Relaxed structures from a DFT study of As on In's site in InP (F-43m); neutral

They can include metastable forms, forms that only their symmetry keeps from distorting, and reference structures, such as a clean host or a free molecule. Many lattices were held, and may come from another functional.

A supercell with the defect (1 As, 31 In and 32 P atoms), relaxed in r2SCAN:
64
Lattice="0 11.8937 0 -11.8937 0 0 0 0 11.8937" pbc="T T T"
In -2.97 2.966 0.004
In -5.946 5.943 0.002
In 0 5.943 0.001
In -8.925 8.921 0.004
In -5.947 11.89 0.001
As 0 11.891 0.001
P -10.424 1.466 1.471
P -4.461 1.483 1.487
P -7.436 4.454 1.487
P -1.486 4.457 1.488
P -10.407 7.429 1.488
P -4.457 7.432 1.487
P -7.432 10.403 1.488
P -1.469 10.421 1.47
In -2.969 -0.001 2.97
In -5.949 2.97 2.975
In -0.002 2.966 2.971
In -8.919 5.941 2.975
In -2.973 5.945 2.976
In -11.89 8.921 2.97
In -5.944 8.916 2.975
In -8.924 11.887 2.971
P -7.436 1.481 4.459
P -1.486 1.483 4.462
P -10.408 4.454 4.459
P -4.459 4.456 4.461
P -7.433 7.43 4.461
P -1.484 7.432 4.459
P -10.407 10.403 4.462
P -4.457 10.405 4.458
In -8.919 2.969 5.945
In -5.947 5.942 5.949
In 0.001 5.943 5.948
In -2.974 8.915 5.945
In -5.946 11.889 5.948
In 0 11.889 5.948
In -2.974 2.97 5.951
In -8.919 8.915 5.951
P -10.407 1.483 7.434
P -4.458 1.481 7.437
P -7.434 4.455 7.435
P -1.485 4.454 7.437
P -10.408 7.432 7.438
P -4.46 7.43 7.435
P -7.436 10.405 7.438
P -1.486 10.403 7.434
In -8.924 -0.001 8.926
In -11.891 2.966 8.925
In -5.944 2.97 8.921
In -8.919 5.945 8.922
In -2.974 5.941 8.921
In -5.949 8.916 8.921
In -0.002 8.921 8.926
In -2.969 11.887 8.925
P -7.432 1.483 10.409
P -1.47 1.466 10.425
P -10.407 4.457 10.409
P -4.457 4.454 10.409
P -7.436 7.433 10.41
P -1.486 7.429 10.409
P -10.424 10.421 10.426
P -4.461 10.403 10.409
In -8.924 2.966 11.892
In -2.969 8.921 11.892

A supercell with the defect (1 As, 107 In and 108 P atoms), relaxed in r2SCAN:
216
Lattice="0 17.8406 0 -17.8406 0 0 0 0 17.8406" pbc="T T T"
In -11.891 0 0
In -5.95 0 0
As 0 0 0
In -8.92 2.974 0
In -2.969 2.97 0.003
In -11.894 5.946 0.001
In -5.946 5.946 -0.001
In 0 5.95 0
In -14.867 8.92 0
In -8.92 8.92 0
In -2.974 8.92 0
In -11.894 11.895 -0.001
In -5.946 11.895 0.001
In 0 11.891 0
In -14.871 14.871 0.003
In -8.92 14.867 0
P -16.369 1.471 1.471
P -10.407 1.487 1.487
P -4.461 1.486 1.486
P -13.383 4.457 1.485
P -7.433 4.46 1.487
P -1.486 4.461 1.486
P -16.353 7.434 1.487
P -10.407 7.433 1.487
P -4.46 7.433 1.487
P -13.38 10.407 1.487
P -7.434 10.407 1.487
P -1.487 10.407 1.487
P -16.355 13.38 1.486
P -10.407 13.38 1.487
P -4.457 13.383 1.485
P -13.38 16.355 1.486
P -7.434 16.353 1.487
P -1.471 16.369 1.471
In -8.92 0 2.974
In -2.969 0.003 2.97
In -11.896 2.973 2.973
In -5.948 2.974 2.974
In -0.003 2.97 2.97
In -14.867 5.945 2.973
In -8.921 5.947 2.974
In -2.974 5.948 2.974
In -11.894 8.92 2.974
In -5.947 8.921 2.974
In 0 8.92 2.974
In -14.867 11.893 2.974
In -8.92 11.894 2.974
In -2.973 11.896 2.973
In -17.838 14.871 2.97
In -11.893 14.867 2.974
In -5.945 14.867 2.973
In -14.871 17.838 2.97
P -13.383 1.485 4.457
P -7.433 1.487 4.46
P -1.486 1.486 4.461
P -16.355 4.457 4.457
P -10.408 4.46 4.46
P -4.46 4.46 4.46
P -13.381 7.433 4.46
P -7.434 7.433 4.46
P -1.487 7.433 4.46
P -16.354 10.407 4.46
P -10.407 10.407 4.46
P -4.46 10.408 4.46
P -13.381 13.381 4.46
P -7.433 13.381 4.46
P -1.485 13.383 4.457
P -16.355 16.355 4.461
P -10.407 16.354 4.46
P -4.457 16.355 4.457
In -11.894 0.001 5.946
In -5.946 -0.001 5.946
In 0 0 5.95
In -14.867 2.973 5.945
In -8.921 2.974 5.947
In -2.974 2.974 5.948
In -11.894 5.947 5.947
In -5.947 5.947 5.947
In 0.001 5.946 5.946
In -14.867 8.92 5.947
In -8.92 8.92 5.947
In -2.974 8.921 5.947
In -11.894 11.894 5.947
In -5.947 11.894 5.947
In -0.001 11.895 5.946
In -14.867 14.867 5.948
In -8.92 14.867 5.947
In -2.973 14.867 5.945
P -16.353 1.487 7.434
P -10.407 1.487 7.433
P -4.46 1.487 7.433
P -13.381 4.46 7.433
P -7.434 4.46 7.433
P -1.487 4.46 7.433
P -16.354 7.433 7.433
P -10.407 7.433 7.433
P -4.46 7.433 7.433
P -13.381 10.407 7.433
P -7.433 10.407 7.433
P -1.487 10.407 7.433
P -16.354 13.38 7.433
P -10.407 13.381 7.433
P -4.46 13.381 7.433
P -13.38 16.354 7.433
P -7.434 16.354 7.433
P -1.487 16.353 7.434
In -14.867 0 8.92
In -8.92 0 8.92
In -2.974 0 8.92
In -11.894 2.974 8.92
In -5.947 2.974 8.921
In 0 2.974 8.92
In -14.867 5.947 8.92
In -8.92 5.947 8.92
In -2.974 5.947 8.921
In -11.894 8.92 8.92
In -5.947 8.92 8.92
In 0 8.92 8.92
In -14.867 11.894 8.921
In -8.92 11.894 8.92
In -2.974 11.894 8.92
In -11.894 14.867 8.921
In -5.947 14.867 8.92
In 0 14.867 8.92
P -13.38 1.487 10.407
P -7.434 1.487 10.407
P -1.487 1.487 10.407
P -16.354 4.46 10.407
P -10.407 4.46 10.407
P -4.46 4.46 10.408
P -13.381 7.433 10.407
P -7.433 7.433 10.407
P -1.487 7.433 10.407
P -16.354 10.407 10.407
P -10.407 10.407 10.407
P -4.46 10.407 10.407
P -13.381 13.381 10.408
P -7.434 13.381 10.407
P -1.487 13.38 10.407
P -16.353 16.353 10.407
P -10.407 16.354 10.407
P -4.46 16.354 10.407
In -11.894 -0.001 11.895
In -5.946 0.001 11.895
In 0 0 11.891
In -14.867 2.974 11.893
In -8.92 2.974 11.894
In -2.973 2.973 11.896
In -11.894 5.947 11.894
In -5.947 5.947 11.894
In -0.001 5.946 11.895
In -14.867 8.921 11.894
In -8.92 8.92 11.894
In -2.974 8.92 11.894
In -11.894 11.894 11.894
In -5.947 11.894 11.894
In 0.001 11.895 11.895
In -14.867 14.867 11.896
In -8.921 14.867 11.894
In -2.974 14.867 11.893
P -16.355 1.486 13.38
P -10.407 1.487 13.38
P -4.457 1.485 13.383
P -13.381 4.46 13.381
P -7.433 4.46 13.381
P -1.485 4.457 13.383
P -16.354 7.433 13.38
P -10.407 7.433 13.381
P -4.46 7.433 13.381
P -13.381 10.408 13.381
P -7.434 10.407 13.381
P -1.487 10.407 13.38
P -16.355 13.383 13.383
P -10.408 13.381 13.381
P -4.46 13.381 13.381
P -13.383 16.355 13.383
P -7.433 16.354 13.38
P -1.486 16.355 13.38
In -14.871 0.003 14.871
In -8.92 0 14.867
In -17.838 2.97 14.871
In -11.893 2.974 14.867
In -5.945 2.973 14.867
In -14.867 5.948 14.867
In -8.92 5.947 14.867
In -2.973 5.945 14.867
In -11.894 8.921 14.867
In -5.947 8.92 14.867
In 0 8.92 14.867
In -14.867 11.896 14.867
In -8.921 11.894 14.867
In -2.974 11.893 14.867
In -11.896 14.867 14.867
In -5.948 14.867 14.867
In -0.003 14.871 14.871
In -2.969 17.838 14.871
P -13.38 1.486 16.355
P -7.434 1.487 16.353
P -1.471 1.471 16.369
P -16.355 4.461 16.355
P -10.407 4.46 16.354
P -4.457 4.457 16.355
P -13.38 7.433 16.354
P -7.434 7.433 16.354
P -1.487 7.434 16.353
P -16.353 10.407 16.353
P -10.407 10.407 16.354
P -4.46 10.407 16.354
P -13.383 13.383 16.355
P -7.433 13.38 16.354
P -1.486 13.38 16.355
P -16.369 16.369 16.369
P -10.407 16.353 16.353
P -4.461 16.355 16.355
In -14.871 2.97 17.838
In -2.969 14.871 17.838

A supercell with the defect (1 As, 31 In and 32 P atoms), relaxed in HSE06 with r2SCAN's correction to the forces for the k-mesh:
64
Lattice="0 11.8446 0 -11.8446 0 0 0 0 11.8446" pbc="T T T"
In -5.923 -0.001 0.001
As -0.001 -0.001 0.001
In -2.959 2.957 0.003
In -5.923 5.921 0.001
In -0.001 5.921 0.001
In -8.888 8.886 0.003
P -10.379 1.466 1.464
P -4.442 1.481 1.479
P -7.404 4.44 1.478
P -1.479 4.443 1.479
P -10.364 7.403 1.479
P -4.439 7.406 1.478
P -7.401 10.365 1.479
P -1.464 10.381 1.464
In -2.959 0.002 2.959
In -5.926 2.961 2.962
In -0.003 2.957 2.959
In -8.884 5.919 2.962
In -2.962 5.924 2.962
In -11.843 8.886 2.959
In -5.921 8.882 2.962
In -8.888 11.841 2.959
P -7.404 1.48 4.439
P -1.479 1.481 4.442
P -10.365 4.44 4.439
P -4.44 4.442 4.44
P -7.402 7.404 4.44
P -1.478 7.406 4.439
P -10.364 10.365 4.442
P -4.439 10.366 4.439
In -5.923 -0.001 5.923
In -0.001 -0.001 5.923
In -8.884 2.961 5.921
In -2.962 2.961 5.926
In -5.923 5.921 5.923
In -0.001 5.921 5.923
In -8.884 8.882 5.926
In -2.962 8.882 5.921
P -10.364 1.481 7.401
P -4.439 1.48 7.404
P -7.402 4.442 7.402
P -1.478 4.44 7.404
P -10.365 7.406 7.404
P -4.44 7.404 7.402
P -7.404 10.366 7.404
P -1.479 10.365 7.401
In -8.888 0.002 8.888
In -11.843 2.957 8.888
In -5.921 2.961 8.884
In -8.884 5.924 8.884
In -2.962 5.919 8.884
In -5.926 8.882 8.884
In -0.003 8.886 8.888
In -2.959 11.841 8.888
P -7.401 1.481 10.364
P -1.464 1.466 10.379
P -10.364 4.443 10.364
P -4.439 4.44 10.365
P -7.404 7.406 10.365
P -1.479 7.403 10.364
P -10.379 10.381 10.379
P -4.442 10.365 10.364
In -8.888 2.957 11.843
In -2.959 8.886 11.843

A supercell with the defect (1 As, 31 In and 32 P atoms), relaxed in PBEsol with r2SCAN's correction to the forces for the k-mesh:
64
Lattice="0 11.8636 0 -11.8636 0 0 0 0 11.8636" pbc="T T T"
In -5.933 -0.001 0.001
As -0.001 -0.001 0.001
In -8.904 2.959 -0.001
In -2.961 2.959 0.003
In -5.933 5.931 0.001
In -0.001 5.931 0.001
In -8.904 8.902 0.003
In -2.961 8.902 -0.001
P -10.405 1.458 1.456
P -4.448 1.483 1.481
P -7.418 4.446 1.48
P -1.481 4.45 1.481
P -10.38 7.415 1.481
P -4.444 7.42 1.48
P -7.413 10.382 1.481
P -1.456 10.407 1.456
In -2.961 0.001 2.961
In -5.935 2.965 2.967
In -0.003 2.959 2.961
In -8.899 5.929 2.967
In -2.967 5.933 2.967
In -5.931 8.897 2.967
In 0.001 8.902 2.961
In -8.904 11.861 2.961
P -7.418 1.482 4.444
P -1.481 1.483 4.448
P -10.381 4.446 4.444
P -4.447 4.449 4.447
P -7.414 7.416 4.447
P -1.48 7.42 4.444
P -10.38 10.382 4.448
P -4.444 10.383 4.444
In -5.933 -0.001 5.933
In -0.001 -0.001 5.933
In -8.899 2.965 5.931
In -2.967 2.965 5.935
In -5.933 5.931 5.933
In -0.001 5.931 5.933
In -8.899 8.897 5.935
In -2.967 8.897 5.931
P -10.38 1.483 7.414
P -4.444 1.482 7.418
P -7.414 4.449 7.414
P -1.48 4.446 7.418
P -10.381 7.42 7.418
P -4.447 7.416 7.414
P -7.418 10.383 7.418
P -1.481 10.382 7.414
In -8.904 0.001 8.904
In -5.931 2.965 8.899
In 0.001 2.959 8.904
In -8.899 5.933 8.899
In -2.967 5.929 8.899
In -5.935 8.897 8.899
In -0.003 8.902 8.904
In -2.961 11.861 8.904
P -7.413 1.483 10.38
P -1.456 1.458 10.405
P -4.444 4.446 10.381
P -10.38 4.45 10.38
P -7.418 7.42 10.381
P -1.481 7.415 10.38
P -10.405 10.407 10.405
P -4.448 10.382 10.38
